Relaxed structures from a DFT study of Cr on Si's site in Si3N4 (P63/m)

They can include metastable forms and reference structures, such as a clean host or a free molecule. Learned potentials proposed many of the starting structures, and made any amorphous part.

A periodic cell (CrN96Si71, atomic moments summing to 1.8 μB), relaxed in r2SCAN:
168
Lattice="0 13.1731 0 11.4083 6.5866 0 -3.8028 6.5866 -11.6244" pbc="T T T"
N -2.391 8.545 -10.899
N 1.017 10.992 -10.9
N 3.801 10.978 -10.897
Si -2.174 11.693 -10.899
Si 5.391 11.658 -10.898
Si 2.417 12.014 -10.9
N -2.364 13.411 -10.9
N 5.202 13.381 -10.899
N 1.361 15.138 -10.901
Si -0.215 15.857 -10.903
Cr 7.341 15.893 -10.899
N -2.789 17.593 -10.899
N 0.001 17.571 -10.899
N 4.841 17.559 -10.898
N 7.618 17.671 -10.898
Si 1.593 18.244 -10.897
Si -1.383 18.61 -10.899
Si 6.194 18.646 -10.897
N 1.409 19.968 -10.895
N 5.179 21.737 -10.895
Si 3.592 22.435 -10.893
Si 2.197 14.687 -9.45
N -1.409 6.379 -9.44
Si -1.588 8.103 -9.433
N 0.004 8.782 -9.435
N 2.787 8.758 -9.442
Si 0.213 10.497 -9.444
N -1.366 11.216 -9.445
N 6.226 11.208 -9.442
N 2.385 12.963 -9.448
Si -2.417 14.344 -9.444
Si 5.155 14.31 -9.427
N -1.019 15.365 -9.448
N 3.785 15.364 -9.448
Si 4.011 17.075 -9.441
N 2.432 17.794 -9.446
N 6.171 19.567 -9.436
Si 1.383 20.915 -9.442
Si 6.012 21.293 -9.439
N 7.605 21.963 -9.444
Si 7.813 23.681 -9.444
N 6.546 15.31 -9.338
Si -1.381 5.431 -7.988
N -2.421 8.56 -7.978
Si 3.59 9.257 -7.989
N 1.018 10.995 -7.991
N 3.796 10.97 -7.992
Si 5.385 11.645 -7.986
Si -2.213 11.657 -7.994
Si 2.419 12.015 -7.993
N -2.398 13.383 -7.999
N 5.175 13.361 -7.973
N 1.371 15.141 -7.996
Si 7.398 15.84 -7.953
Si -0.209 15.852 -7.998
N 0.003 17.567 -7.992
N 4.817 17.582 -7.992
N 7.603 17.564 -7.989
Si 1.595 18.243 -7.992
Si 6.219 18.603 -7.989
N 1.413 19.966 -7.99
N 5.178 21.737 -7.986
N 8.622 24.175 -7.99
N -1.019 15.35 -6.552
N -1.408 6.379 -6.535
Si 1.383 7.741 -6.536
Si -1.588 8.104 -6.53
N 0.002 8.781 -6.533
N 2.786 8.758 -6.537
Si 0.209 10.498 -6.539
Si 7.814 10.499 -6.539
N -1.376 11.204 -6.543
N 6.228 11.199 -6.536
N 2.388 12.964 -6.542
Si 5.183 14.323 -6.529
Si 2.214 14.689 -6.547
N 6.589 15.339 -6.505
N 3.804 15.368 -6.542
Si 4.012 17.083 -6.538
N 2.428 17.79 -6.539
N 6.192 19.553 -6.537
Si 8.987 20.917 -6.545
Si 6.013 21.278 -6.536
N 7.605 21.955 -6.54
N 0 4.389 -5.09
Si 1.591 5.067 -5.086
Si -1.382 5.429 -5.084
N 1.41 6.791 -5.084
N 5.178 8.555 -5.084
Si 3.593 9.259 -5.087
N 1.016 10.997 -5.087
N 3.801 10.975 -5.088
N 8.622 10.997 -5.086
Si 5.392 11.652 -5.083
Si 2.419 12.016 -5.089
N 5.21 13.374 -5.077
N 1.379 15.143 -5.097
N 8.984 15.143 -5.077
Si -0.207 15.845 -5.105
Si 7.399 15.844 -5.066
N 4.819 17.583 -5.086
N 7.604 17.561 -5.08
Si 9.195 18.239 -5.089
Si 6.222 18.602 -5.085
N 9.012 19.962 -5.098
N -1.018 15.341 -3.667
N 2.427 4.618 -3.633
N 6.191 6.378 -3.634
Si 1.382 7.743 -3.634
Si 6.013 8.102 -3.633
N 0.001 8.782 -3.63
N 2.783 8.764 -3.635
N 7.604 8.781 -3.635
Si 0.208 10.499 -3.634
Si 7.814 10.497 -3.635
N 6.23 11.202 -3.631
N 2.394 12.966 -3.639
N 9.997 12.966 -3.631
Si 5.185 14.327 -3.628
Si 2.215 14.691 -3.645
Si 9.818 14.691 -3.628
N 6.589 15.343 -3.62
N 3.805 15.368 -3.639
Si 4.011 17.084 -3.634
N 10.031 17.787 -3.636
Si 8.984 20.911 -3.645
Si -0.208 2.667 -2.22
N -0.003 4.391 -2.182
Si 1.59 5.07 -2.181
Si 6.222 5.428 -2.182
N 1.406 6.796 -2.179
N 5.172 8.554 -2.183
Si 3.593 9.266 -2.186
N 1.017 11.001 -2.183
N 3.806 10.981 -2.184
N 8.619 10.996 -2.181
Si 5.397 11.656 -2.178
Si 2.422 12.018 -2.185
Si 10.021 12.015 -2.181
N 5.215 13.379 -2.175
N 1.382 15.146 -2.196
N 8.982 15.151 -2.179
Si 7.393 15.843 -2.171
N 4.821 17.581 -2.183
N 7.599 17.557 -2.176
Si 9.189 18.232 -2.186
N 8.978 19.948 -2.201
N 10.347 8.725 -0.834
Si 4.015 3.91 -0.731
N 2.436 4.63 -0.729
N 6.187 6.377 -0.728
Si 8.957 7.724 -0.747
Si 1.386 7.757 -0.733
Si 5.999 8.1 -0.728
N 0 8.79 -0.727
N 2.783 8.778 -0.735
N 7.586 8.777 -0.727
Si 0.207 10.508 -0.729
Si 7.814 10.488 -0.73
N 6.235 11.207 -0.723
N 2.394 12.966 -0.733
N 9.974 12.98 -0.734
Si 5.186 14.329 -0.724
Si 2.214 14.69 -0.741
Si 9.816 14.707 -0.727
N 6.59 15.344 -0.719
N 3.807 15.369 -0.737
N 10.029 17.794 -0.729

A periodic cell (CrN96Si71, charge -2, atomic moments summing to 3.2 μB), relaxed in r2SCAN:
168
Lattice="0 13.1731 0 11.4083 6.5866 0 -3.8028 6.5866 -11.6244" pbc="T T T"
N -2.254 8.529 -10.899
N 1.026 10.976 -10.9
N 3.798 10.975 -10.897
Si -2.205 11.691 -10.9
Si 5.383 11.677 -10.901
Si 2.413 12.009 -10.901
N -2.314 13.438 -10.905
N 5.163 13.385 -10.903
N 1.32 15.117 -10.904
Cr 7.344 15.842 -10.902
Si -0.233 15.868 -10.904
N -2.792 17.611 -10.899
N -0.006 17.576 -10.902
N 4.811 17.597 -10.9
N 7.633 17.753 -10.897
Si 1.591 18.239 -10.898
Si -1.381 18.632 -10.899
Si 6.224 18.632 -10.897
N 1.414 19.965 -10.894
N 5.194 21.755 -10.894
Si 3.604 22.432 -10.893
Si -2.416 14.348 -9.451
Si 2.17 14.681 -9.457
N 3.738 15.36 -9.461
Si 4.017 17.064 -9.451
N -1.384 6.374 -9.426
Si -1.569 8.113 -9.446
N 0.04 8.782 -9.393
Si 0.211 10.493 -9.443
N -1.351 11.229 -9.445
N 6.221 11.217 -9.443
N 2.364 12.955 -9.448
Si 5.13 14.322 -9.412
N -1.034 15.39 -9.441
N 2.424 17.783 -9.447
N 6.147 19.578 -9.428
Si 1.395 20.91 -9.437
Si 6.017 21.291 -9.439
N 2.809 21.911 -9.444
N 7.606 21.975 -9.442
Si 7.809 23.693 -9.445
N 6.433 15.305 -9.215
Si -1.379 5.434 -7.984
N -2.41 8.565 -7.978
Si 3.592 9.247 -7.989
N 1.022 10.993 -7.987
N 3.788 10.956 -7.994
Si -2.223 11.65 -8.01
Si 5.372 11.642 -7.984
Si 2.419 12.012 -7.992
N 5.114 13.335 -7.958
N -2.404 13.384 -8.007
N 1.356 15.13 -7.995
Si 7.381 15.823 -7.978
Si -0.213 15.858 -7.997
N 0.003 17.569 -7.98
N 4.8 17.598 -7.992
N 7.598 17.561 -7.964
Si 1.599 18.232 -7.992
Si 6.218 18.597 -7.998
N 1.424 19.955 -7.984
N 5.186 21.748 -7.982
N 8.617 24.18 -7.987
Si 2.215 14.69 -6.552
N -1.027 15.348 -6.562
N -1.405 6.379 -6.528
Si 1.379 7.734 -6.535
Si -1.592 8.107 -6.536
N 2.786 8.747 -6.538
N 0.005 8.779 -6.52
Si 0.203 10.497 -6.544
Si 7.812 10.5 -6.536
N -1.378 11.207 -6.547
N 6.224 11.195 -6.535
N 2.38 12.963 -6.541
Si 5.193 14.324 -6.54
N 6.604 15.325 -6.481
N 3.806 15.366 -6.548
Si 4.013 17.081 -6.545
N 2.426 17.78 -6.534
N 6.189 19.551 -6.537
Si 8.984 20.909 -6.55
Si 6.016 21.274 -6.537
N 7.606 21.956 -6.539
N -0.001 4.384 -5.095
Si 1.589 5.057 -5.082
Si -1.381 5.426 -5.08
N 1.409 6.784 -5.082
N 5.177 8.555 -5.086
Si 3.591 9.256 -5.09
N 1.014 10.995 -5.09
N 3.798 10.972 -5.096
N 8.617 11.001 -5.084
Si 5.388 11.653 -5.083
Si 2.416 12.015 -5.092
N 5.205 13.372 -5.078
N 1.383 15.145 -5.105
N 8.994 15.147 -5.073
Si -0.208 15.836 -5.114
Si 7.402 15.836 -5.06
N 4.817 17.58 -5.089
N 7.603 17.558 -5.07
Si 9.192 18.24 -5.095
Si 6.22 18.597 -5.089
N 9.004 19.961 -5.101
N -1.004 15.327 -3.692
N 3.808 15.363 -3.652
N 2.428 4.617 -3.63
N 6.181 6.376 -3.639
Si 1.379 7.736 -3.631
Si 6.012 8.1 -3.632
N 0.004 8.783 -3.628
N 2.777 8.763 -3.642
N 7.601 8.78 -3.637
Si 0.207 10.5 -3.636
Si 7.813 10.495 -3.629
N 6.223 11.19 -3.636
N 2.394 12.967 -3.646
N 9.996 12.966 -3.631
Si 5.186 14.321 -3.629
Si 2.209 14.695 -3.641
Si 9.823 14.689 -3.627
N 6.592 15.332 -3.612
Si 4.01 17.08 -3.635
N 10.031 17.787 -3.64
Si 8.993 20.914 -3.64
Si -0.225 2.653 -2.195
N -0.006 4.389 -2.206
Si 1.582 5.061 -2.168
Si 6.221 5.425 -2.186
N 1.41 6.797 -2.176
N 5.153 8.541 -2.19
Si 3.586 9.271 -2.194
N 1.013 11.006 -2.186
N 3.805 10.979 -2.202
N 8.602 11.015 -2.183
Si 5.399 11.648 -2.178
Si 2.424 12.02 -2.19
Si 10.022 12.012 -2.171
N 5.225 13.37 -2.178
N 1.39 15.147 -2.196
N 8.993 15.163 -2.182
Si 7.398 15.834 -2.169
N 7.591 17.544 -2.174
N 4.824 17.58 -2.19
Si 9.174 18.229 -2.192
N 8.917 19.923 -2.223
N 10.226 8.73 -0.961
Si 8.931 7.736 -0.768
N 3.843 15.368 -0.78
Si 4.014 3.906 -0.733
N 2.452 4.642 -0.732
N 6.167 6.368 -0.731
Si 1.387 7.763 -0.731
Si 5.97 8.093 -0.726
N 0.001 8.802 -0.729
N 2.77 8.804 -0.745
N 7.537 8.772 -0.723
Si 0.204 10.52 -0.727
Si 7.82 10.476 -0.725
N 6.225 11.195 -0.725
N 2.418 12.96 -0.749
N 9.951 12.991 -0.74
Si 5.198 14.325 -0.727
Si 2.233 14.7 -0.727
Si 9.82 14.705 -0.726
N 6.612 15.325 -0.715
N 10.025 17.805 -0.733

A periodic cell (CrN96Si71, charge -4, atomic moments summing to 3.1 μB), relaxed in r2SCAN:
168
Lattice="0 13.1731 0 11.4083 6.5866 0 -3.8028 6.5866 -11.6244" pbc="T T T"
N -2.237 8.574 -10.924
N 1.026 10.956 -10.903
N 3.799 10.965 -10.902
Si -2.25 11.634 -10.889
Si 5.38 11.684 -10.906
Si 2.406 11.993 -10.903
N -2.322 13.414 -10.9
N 5.117 13.375 -10.92
N 1.253 15.074 -10.93
Si -0.26 15.883 -10.911
N -2.78 17.611 -10.9
N 0.002 17.584 -10.898
N 4.771 17.665 -10.928
N 7.614 17.657 -10.9
Si 1.636 18.212 -10.859
Si -1.369 18.648 -10.887
Si 6.246 18.582 -10.897
N 1.437 19.954 -10.897
N 5.195 21.745 -10.893
Si 3.606 22.422 -10.9
Cr 7.274 15.581 -10.538
N 6.226 11.21 -9.457
N 2.304 12.92 -9.45
Si 5.091 14.387 -9.455
Si 2.075 14.642 -9.469
N 3.599 15.281 -9.518
N -1.393 6.394 -9.419
Si -1.64 8.152 -9.424
N 0.037 8.772 -9.401
Si 0.206 10.476 -9.438
N -1.341 11.238 -9.438
Si -2.417 14.335 -9.449
N -1.05 15.402 -9.44
Si 4.258 16.898 -9.406
N 2.465 17.728 -9.437
N 6.188 19.575 -9.435
Si 1.387 20.906 -9.439
Si 6.026 21.274 -9.44
N 2.812 21.915 -9.446
N 7.611 21.975 -9.442
Si 7.818 23.695 -9.447
N 5.812 15.905 -9.154
Si 7.407 15.8 -8.225
Si -1.363 5.454 -7.982
Si 3.611 9.257 -8
N 1.03 10.971 -7.975
N 3.804 10.974 -7.999
N 8.627 11.02 -7.988
Si -2.227 11.636 -7.999
Si 5.389 11.676 -8.009
Si 2.412 12.004 -7.995
N -2.377 13.39 -7.993
N 5.176 13.375 -8.012
N 1.303 15.095 -7.984
Si -0.235 15.873 -7.986
N 0.009 17.575 -7.977
Si 1.636 18.211 -8.019
Si 6.229 18.609 -7.98
N 1.449 19.95 -7.982
N 5.2 21.749 -7.983
N -2.275 8.649 -7.888
N 7.604 17.582 -7.949
N 4.716 17.792 -7.917
N 6.231 11.216 -6.553
Si 5.232 14.372 -6.594
Si 2.228 14.706 -6.565
N 6.664 15.306 -6.576
N 3.819 15.398 -6.575
N -1.379 6.379 -6.509
Si 1.424 7.724 -6.532
Si -1.526 8.117 -6.497
N 2.824 8.749 -6.54
N 0.075 8.776 -6.455
Si 0.22 10.491 -6.528
Si 7.818 10.516 -6.543
N -1.347 11.226 -6.532
N 2.397 12.971 -6.549
N -1.037 15.372 -6.534
Si 4.003 17.132 -6.535
N 2.389 17.755 -6.511
N 6.233 19.579 -6.513
Si 8.986 20.918 -6.545
Si 6.028 21.286 -6.532
N 7.612 21.974 -6.537
N -0.007 4.382 -5.068
Si 1.582 5.051 -5.07
Si -1.377 5.429 -5.069
N 1.437 6.78 -5.071
N 5.19 8.568 -5.078
Si 3.609 9.27 -5.091
N 1.029 11.008 -5.074
N 3.808 10.987 -5.1
N 8.614 11.015 -5.084
Si 5.397 11.679 -5.103
Si 2.428 12.031 -5.093
N 5.21 13.396 -5.116
N 1.389 15.141 -5.105
N 9.026 15.154 -5.053
Si -0.204 15.837 -5.086
Si 7.426 15.825 -5.141
N 4.817 17.605 -5.07
N 7.615 17.556 -5.072
Si 9.2 18.243 -5.095
Si 6.237 18.602 -5.088
N 9.013 19.97 -5.093
Si 5.199 14.333 -3.658
N -0.998 15.329 -3.658
N 6.612 15.336 -3.656
N 3.814 15.37 -3.662
N 2.426 4.611 -3.619
N 6.194 6.379 -3.631
Si 1.392 7.737 -3.626
Si 6.023 8.103 -3.626
N 0.017 8.784 -3.606
N 2.787 8.77 -3.648
N 7.609 8.788 -3.639
Si 0.214 10.503 -3.628
Si 7.811 10.506 -3.63
N 6.221 11.203 -3.65
N 2.405 12.973 -3.642
N 10.01 12.966 -3.618
Si 2.214 14.703 -3.637
Si 9.833 14.689 -3.613
Si 4.013 17.088 -3.629
N 10.039 17.794 -3.636
Si 9 20.917 -3.63
N -0.003 4.383 -2.197
Si 1.583 5.052 -2.156
Si 6.225 5.427 -2.18
N 1.421 6.794 -2.174
N 5.154 8.539 -2.188
Si 3.586 9.272 -2.191
N 1.017 11.013 -2.181
N 3.803 10.98 -2.212
N 8.597 11.024 -2.188
Si 5.397 11.652 -2.183
Si 2.427 12.026 -2.184
Si 10.028 12.006 -2.158
N 5.236 13.376 -2.201
N 1.398 15.15 -2.193
N 8.996 15.159 -2.176
Si 7.402 15.834 -2.195
N 7.598 17.547 -2.179
N 4.828 17.58 -2.184
Si 9.182 18.24 -2.189
N 8.928 19.934 -2.214
Si -0.224 2.646 -2.139
N 10.289 8.723 -0.863
Si 8.962 7.756 -0.755
N 2.744 8.819 -0.755
N 3.857 15.358 -0.794
Si 4.01 3.896 -0.729
N 2.453 4.637 -0.725
N 6.167 6.366 -0.727
Si 1.381 7.749 -0.721
Si 5.98 8.097 -0.719
N -0.002 8.798 -0.723
N 7.549 8.783 -0.741
Si 0.21 10.516 -0.722
Si 7.813 10.499 -0.711
N 6.205 11.183 -0.739
N 2.427 12.961 -0.748
N 9.985 12.987 -0.737
Si 5.207 14.312 -0.732
Si 2.241 14.704 -0.72
Si 9.82 14.691 -0.721
N 6.62 15.321 -0.734
N 10.03 17.803 -0.734

A periodic cell (CrN96Si71, charge -3, atomic moments summing to 3.7 μB), relaxed in r2SCAN:
168
Lattice="0 13.1731 0 11.4083 6.5866 0 -3.8028 6.5866 -11.6244" pbc="T T T"
N -2.117 8.611 -10.894
N 1.033 10.966 -10.899
N 3.807 10.969 -10.897
Si -2.233 11.652 -10.898
Si 5.389 11.684 -10.902
Si 2.42 12.001 -10.902
N -2.3 13.426 -10.902
N 5.133 13.384 -10.904
N 1.306 15.109 -10.904
Cr 7.36 15.593 -10.928
Si -0.237 15.876 -10.904
N -2.781 17.604 -10.899
N 0.001 17.582 -10.903
N 4.792 17.619 -10.902
N 7.628 17.701 -10.893
Si 1.604 18.237 -10.9
Si -1.377 18.641 -10.9
Si 6.253 18.591 -10.898
N 1.429 19.966 -10.896
N 5.208 21.749 -10.893
Si 3.621 22.427 -10.893
N 2.362 12.951 -9.451
Si -2.406 14.34 -9.454
Si 2.166 14.677 -9.462
N 3.725 15.358 -9.465
Si 4.032 17.058 -9.456
N -1.372 6.376 -9.423
Si -1.543 8.122 -9.445
N 0.076 8.78 -9.354
Si 0.216 10.49 -9.439
N -1.339 11.233 -9.438
N 6.227 11.215 -9.446
Si 5.137 14.34 -9.42
N -1.032 15.396 -9.44
N 2.426 17.776 -9.445
N 6.159 19.57 -9.431
Si 1.415 20.906 -9.433
Si 6.029 21.279 -9.439
N 2.832 21.903 -9.444
N 7.616 21.97 -9.441
Si 7.816 23.69 -9.448
N 6.355 15.403 -9.173
Si -1.373 5.435 -7.987
N -2.404 8.565 -7.979
Si 3.605 9.246 -7.99
N 1.03 10.995 -7.98
N 3.796 10.956 -7.995
Si 5.38 11.645 -7.99
Si -2.212 11.655 -8.008
Si 2.426 12.012 -7.995
N 5.128 13.335 -7.966
N -2.389 13.389 -8.001
N 1.359 15.126 -7.994
Si 7.388 15.842 -7.992
Si -0.208 15.86 -7.998
N 0.009 17.569 -7.979
N 4.792 17.624 -7.989
Si 1.607 18.227 -7.991
Si 6.225 18.599 -8
N 1.441 19.95 -7.98
N 5.197 21.746 -7.981
N 8.623 24.181 -7.988
N 7.612 17.576 -7.944
Si 5.215 14.333 -6.553
Si 2.233 14.694 -6.556
N -1.02 15.354 -6.561
N 3.823 15.371 -6.56
N -1.398 6.381 -6.529
Si 1.387 7.735 -6.536
Si -1.59 8.109 -6.538
N 2.796 8.749 -6.538
N 0.011 8.778 -6.511
Si 0.21 10.497 -6.54
Si 7.818 10.503 -6.538
N -1.367 11.213 -6.54
N 6.23 11.196 -6.539
N 2.393 12.965 -6.545
N 6.625 15.328 -6.476
Si 4.023 17.088 -6.546
N 2.43 17.775 -6.529
N 6.2 19.556 -6.535
Si 8.994 20.914 -6.545
Si 6.026 21.276 -6.536
N 7.613 21.96 -6.534
N 0.005 4.387 -5.1
Si 1.595 5.059 -5.081
Si -1.372 5.43 -5.08
N 1.419 6.787 -5.082
N 5.187 8.557 -5.084
Si 3.601 9.258 -5.09
N 1.024 10.998 -5.088
N 3.803 10.974 -5.101
N 8.622 11.01 -5.088
Si 5.393 11.657 -5.09
Si 2.425 12.02 -5.093
N 5.218 13.376 -5.085
N 1.397 15.147 -5.113
N 9.006 15.151 -5.069
Si -0.194 15.838 -5.115
Si 7.415 15.84 -5.059
N 4.826 17.586 -5.088
N 7.613 17.563 -5.061
Si 9.201 18.247 -5.091
Si 6.231 18.602 -5.089
N 9.013 19.968 -5.095
N -0.985 15.336 -3.697
N 3.813 15.363 -3.663
N 2.44 4.62 -3.634
N 6.193 6.379 -3.637
Si 1.388 7.738 -3.63
Si 6.024 8.104 -3.628
N 0.015 8.786 -3.627
N 2.782 8.769 -3.646
N 7.614 8.787 -3.632
Si 0.214 10.503 -3.635
Si 7.818 10.505 -3.631
N 6.222 11.185 -3.645
N 2.402 12.968 -3.647
N 10.006 12.971 -3.634
Si 5.195 14.325 -3.635
Si 2.211 14.698 -3.642
Si 9.834 14.692 -3.625
N 6.604 15.334 -3.612
Si 4.019 17.079 -3.635
N 10.039 17.79 -3.637
Si 9.015 20.925 -3.628
Si -0.221 2.674 -2.177
N 0.008 4.407 -2.226
Si 1.595 5.064 -2.168
Si 6.228 5.424 -2.185
N 1.427 6.802 -2.177
N 5.151 8.537 -2.192
Si 3.588 9.274 -2.195
N 1.019 11.007 -2.185
N 3.81 10.982 -2.207
N 8.588 11.048 -2.193
Si 5.407 11.646 -2.181
Si 2.429 12.024 -2.188
Si 10.028 12.015 -2.17
N 5.24 13.367 -2.188
N 1.391 15.147 -2.198
N 9.004 15.161 -2.18
Si 7.41 15.832 -2.167
N 7.599 17.543 -2.172
N 4.833 17.582 -2.193
Si 9.183 18.234 -2.188
N 8.929 19.925 -2.217
N 10.112 8.853 -1.018
Si 8.929 7.753 -0.763
N 2.429 12.963 -0.751
N 3.874 15.367 -0.817
Si 4.017 3.903 -0.736
N 2.461 4.646 -0.735
N 6.163 6.363 -0.729
Si 1.396 7.754 -0.723
Si 5.961 8.088 -0.724
N 0.01 8.797 -0.727
N 2.771 8.81 -0.747
N 7.517 8.769 -0.721
Si 0.21 10.517 -0.725
Si 7.837 10.467 -0.726
N 6.228 11.187 -0.731
N 9.962 12.985 -0.737
Si 5.215 14.322 -0.736
Si 2.252 14.711 -0.726
Si 9.831 14.694 -0.724
N 6.632 15.318 -0.714
N 10.03 17.801 -0.732

A periodic cell (CrN96Si71, charge -1, atomic moments summing to 2.5 μB), relaxed in r2SCAN:
168
Lattice="0 13.1731 0 11.4083 6.5866 0 -3.8028 6.5866 -11.6244" pbc="T T T"
N -2.383 8.509 -10.898
N 1.017 10.983 -10.899
N 3.803 10.985 -10.895
Si -2.217 11.672 -10.901
Si 5.393 11.677 -10.898
Si 2.41 12.011 -10.899
N -2.358 13.411 -10.904
N 5.215 13.402 -10.9
N 1.346 15.13 -10.903
Cr 7.275 15.818 -10.898
Si -0.223 15.859 -10.906
N 4.84 17.549 -10.898
N -2.792 17.599 -10.898
N -0.004 17.571 -10.901
N 7.61 17.687 -10.896
Si 1.591 18.239 -10.896
Si -1.384 18.619 -10.899
Si 6.218 18.628 -10.895
N 1.406 19.963 -10.891
N 5.183 21.748 -10.892
Si 3.595 22.44 -10.889
Si -2.422 14.34 -9.453
Si 2.187 14.682 -9.454
N -1.028 15.37 -9.451
N -1.401 6.375 -9.432
Si -1.602 8.105 -9.442
N 0.003 8.779 -9.426
N 2.788 8.752 -9.442
Si 0.201 10.493 -9.444
N -1.37 11.214 -9.447
N 6.224 11.217 -9.439
N 2.376 12.958 -9.447
Si 5.155 14.32 -9.402
N 3.766 15.356 -9.448
Si 4.016 17.065 -9.442
N 2.432 17.788 -9.447
N 6.157 19.57 -9.433
Si 1.377 20.914 -9.439
Si 6.011 21.29 -9.438
N 7.603 21.967 -9.442
Si 7.81 23.685 -9.444
N 6.495 15.319 -9.23
Si -1.381 5.431 -7.987
N -2.42 8.562 -7.97
Si 3.587 9.251 -7.988
N 1.016 10.991 -7.991
N 3.79 10.962 -7.991
Si 5.378 11.642 -7.98
Si -2.22 11.653 -8.001
Si 2.416 12.011 -7.993
N 5.149 13.347 -7.956
N -2.4 13.382 -8.007
N 1.364 15.135 -7.998
Si -0.211 15.852 -8.005
N 0.003 17.565 -7.99
N 4.808 17.59 -7.988
N 7.6 17.566 -7.959
Si 1.596 18.236 -7.993
Si 6.217 18.602 -7.992
N 1.413 19.96 -7.987
N 5.179 21.742 -7.982
N 8.619 24.175 -7.987
Si 7.389 15.839 -7.934
Si 2.214 14.688 -6.551
N -1.024 15.347 -6.566
Si 8.984 20.911 -6.553
N -1.408 6.378 -6.531
Si 1.379 7.736 -6.535
Si -1.59 8.104 -6.529
N 0.003 8.779 -6.527
N 2.784 8.751 -6.535
Si 0.204 10.496 -6.542
Si 7.812 10.498 -6.536
N -1.378 11.204 -6.544
N 6.225 11.196 -6.53
N 2.382 12.962 -6.542
Si 5.188 14.323 -6.524
N 6.595 15.332 -6.469
N 3.804 15.364 -6.542
Si 4.012 17.08 -6.538
N 2.426 17.785 -6.537
N 6.188 19.553 -6.535
Si 6.013 21.277 -6.535
N 7.604 21.955 -6.539
N -0.002 4.387 -5.099
Si 1.589 5.061 -5.085
Si -1.383 5.428 -5.082
N 1.408 6.787 -5.082
N 5.176 8.556 -5.084
Si 3.591 9.257 -5.087
N 1.014 10.995 -5.089
N 3.798 10.972 -5.09
N 8.618 10.999 -5.083
Si 5.389 11.65 -5.079
Si 2.417 12.014 -5.091
N 5.205 13.371 -5.07
N 1.383 15.143 -5.104
N 8.99 15.146 -5.07
Si -0.205 15.841 -5.124
N 4.818 17.581 -5.085
N 7.603 17.56 -5.067
Si 9.193 18.239 -5.093
Si 6.22 18.6 -5.085
N 9.005 19.961 -5.105
Si 7.401 15.84 -5.047
N -1.013 15.334 -3.702
Si 8.989 20.911 -3.651
N 2.427 4.617 -3.632
N 6.184 6.376 -3.633
Si 1.379 7.739 -3.631
Si 6.012 8.101 -3.632
N 0.002 8.782 -3.628
N 2.779 8.762 -3.637
N 7.603 8.779 -3.638
Si 0.207 10.498 -3.635
Si 7.813 10.495 -3.631
N 6.226 11.195 -3.63
N 2.393 12.964 -3.642
N 9.993 12.966 -3.631
Si 5.184 14.321 -3.621
Si 2.213 14.691 -3.644
Si 9.82 14.69 -3.624
N 6.589 15.335 -3.605
N 3.807 15.364 -3.642
Si 4.009 17.081 -3.634
N 10.031 17.786 -3.64
Si -0.217 2.667 -2.238
N -0.005 4.393 -2.209
Si 1.584 5.065 -2.176
Si 6.218 5.425 -2.182
N 1.408 6.796 -2.178
N 5.164 8.548 -2.186
Si 3.589 9.266 -2.188
N 1.015 11.001 -2.184
N 3.805 10.978 -2.19
N 8.61 11.005 -2.183
Si 5.398 11.651 -2.174
Si 2.422 12.017 -2.187
Si 10.021 12.015 -2.174
N 5.214 13.373 -2.169
N 1.382 15.146 -2.203
N 8.985 15.156 -2.176
Si 7.393 15.838 -2.161
N 4.818 17.578 -2.183
N 7.593 17.55 -2.173
Si 9.181 18.228 -2.191
N 8.95 19.934 -2.218
N 10.295 8.735 -0.942
Si 8.956 7.734 -0.773
Si 4.005 3.906 -0.729
N 2.433 4.627 -0.73
N 6.178 6.372 -0.728
Si 1.382 7.754 -0.73
Si 5.988 8.096 -0.728
N -0.002 8.794 -0.726
N 2.775 8.784 -0.739
N 7.567 8.77 -0.731
Si 0.204 10.512 -0.728
Si 7.818 10.478 -0.729
N 6.233 11.2 -0.721
N 2.402 12.961 -0.741
N 9.961 12.983 -0.733
Si 5.18 14.327 -0.719
Si 2.201 14.691 -0.73
Si 9.815 14.703 -0.723
N 6.591 15.339 -0.711
N 3.806 15.365 -0.744
N 10.027 17.804 -0.731
